Relaxed structures: GeSi8C3

In GeSi8C3, one C atom in 9 (site 3 of 3) was replaced by B, P or S. All runs used one cell of 36 atoms, in which the atoms and the lattice relaxed.

B substituting for C (site 3 of 3) in GeSi8C3 (P3m1), 1 in 9, relaxed in PBEsol (VASP):
{"group": "P31m", "cell": {"a": 5.877, "c": 17.867}, "sites": [["B", "1a", 0, 0, 0.8087], ["C", "2b", "1/3", "2/3", 0.8058], ["C", "3c", 0, 0.3322, 0.1923], ["C", "3c", 0, 0.335, 0.5212], ["Ge", "3c", 0, 0.3329, 0.6333], ["Si", "1a", 0, 0, 0.0266], ["Si", "1a", 0, 0, 0.1597], ["Si", "1a", 0, 0, 0.3612], ["Si", "1a", 0, 0, 0.4922], ["Si", "1a", 0, 0, 0.6979], ["Si", "2b", "1/3", "2/3", 0.0318], ["Si", "2b", "1/3", "2/3", 0.1624], ["Si", "2b", "1/3", "2/3", 0.3602], ["Si", "2b", "1/3", "2/3", 0.4915], ["Si", "2b", "1/3", "2/3", 0.6995], ["Si", "3c", 0, 0.332, 0.2992], ["Si", "3c", 0, 0.3407, 0.9683], ["Si", "3c", 0, 0.3435, 0.8362]]}

P substituting for C (site 3 of 3) in GeSi8C3 (P3m1), 1 in 9, relaxed in PBEsol (VASP):
{"group": "P31m", "cell": {"a": 5.988, "c": 17.753}, "sites": [["C", "2b", "1/3", "2/3", 0.8053], ["C", "3c", 0, 0.3316, 0.1922], ["C", "3c", 0, 0.3385, 0.52], ["Ge", "3c", 0, 0.344, 0.6331], ["P", "1a", 0, 0, 0.8093], ["Si", "1a", 0, 0, 0.0241], ["Si", "1a", 0, 0, 0.1596], ["Si", "1a", 0, 0, 0.3601], ["Si", "1a", 0, 0, 0.4922], ["Si", "1a", 0, 0, 0.6841], ["Si", "2b", "1/3", "2/3", 0.0323], ["Si", "2b", "1/3", "2/3", 0.1635], ["Si", "2b", "1/3", "2/3", 0.3579], ["Si", "2b", "1/3", "2/3", 0.4898], ["Si", "2b", "1/3", "2/3", 0.6978], ["Si", "3c", 0, 0.3311, 0.3002], ["Si", "3c", 0, 0.3426, 0.972], ["Si", "3c", 0, 0.3839, 0.8416]]}

S substituting for C (site 3 of 3) in GeSi8C3 (P3m1), 1 in 9, relaxed in PBEsol (VASP):
36
Lattice="5.1496 -3.0264 0.0148 0 6.0527 -0.0297 0 -0.087 17.716" pbc="T T T"
Si 1.691 0.875 0.527
Si 5.145 0.886 0.451
Si 3.449 3.902 0.512
Si 5.145 0.939 2.829
Si 3.43 3.967 2.846
Si 1.709 0.94 2.861
C 3.434 -0.061 3.397
C 5.145 2.949 3.384
C 1.705 2.966 3.382
Si 3.436 -0.054 5.312
Si 1.704 2.972 5.297
Si 5.145 2.955 5.297
Si 1.711 0.974 6.335
Si 3.429 4 6.32
Si 5.145 0.975 6.367
Si 3.426 -2.054 8.691
Si 1.714 0.972 8.676
Si 5.145 0.975 8.714
C 5.145 -3.037 9.237
C 3.406 -0.049 9.211
C 1.734 2.978 9.196
Ge 3.369 -0.073 11.215
Ge 1.771 2.953 11.2
Ge 5.145 -3.019 11.25
Si 5.145 0.973 12.133
Si 3.435 -2.03 12.373
Si 1.705 0.996 12.358
C 1.745 1.07 14.239
C 3.394 -1.957 14.254
S 5.145 0.815 14.294
Si 3.076 -0.156 14.899
Si 2.064 2.871 14.884
Si 5.145 -1.985 15.235
Si 5.145 2.797 17.132
Si 3.411 -0.251 17.185
Si 1.728 2.775 17.17
